Computed properties of RuCuBC (Amm2)

RuCuBC was built from CoCuBC (Amm2; itself made from NiB by substitution) by replacing Co by Ru.

Quantum ESPRESSO relaxed the cell in PBEsol, with GBRV 1.5 ultrasoft PBEsol pseudopotentials, cutoffs of 45 Ry for the orbitals and 360 Ry for the density, and Gaussian smearing of 0.1 eV. A copy was also relaxed with the machine-learned potential PET-OMat-S.

Computing times, on virtual CPUs of a shared Intel Xeon server
Method | k-points | One run
PBEsol (Quantum ESPRESSO) | 14×13×13 | 2.2 min on 4 CPUs
r2SCAN (VASP) | 14×13×13 | not given
PET-OMat-S | n/a | under 1 s on 1 CPU
One run is the wall time to compute the 4-atom cell from scratch, at fixed geometry with those k-points, plus any analysis of its bands, orbitals and charges, which differs between methods.

The formation energy's elemental references include diamond-cubic C. The Fermi velocity is from interpolated bands, which at times puts it 10 to 20% too low. The density of states is a broadened average over interpolated bands, and can be 20% or more from the value at the Fermi level itself.

Orthorhombic, Amm2 (No. 38), with a = 2.730 Å, b = 3.513 Å, c = 7.474 Å
B 2b (1/2, 0, 0.549)
C 2a (0, 0, 0.432)
Ru 2b (1/2, 0, 0.853)
Cu 2a (0, 0, 0.166)

At 0 K, PET-OMat-S finds almost no stiffness against one strain. In PBEsol it is unstable against its elements.

Method | Formation energy (eV/atom) | Volume per atom (Å³) | Density of states at E_F (states/eV per atom) | Mean Fermi velocity (10⁵ m/s)
PBEsol | 0.410 | 8.96 | 0.44 | 3.5
PET-OMat-S | 0.447 | 9.23 | n/a | n/a

It has no band gap in PBEsol, and the states at the Fermi level are mainly Ru d.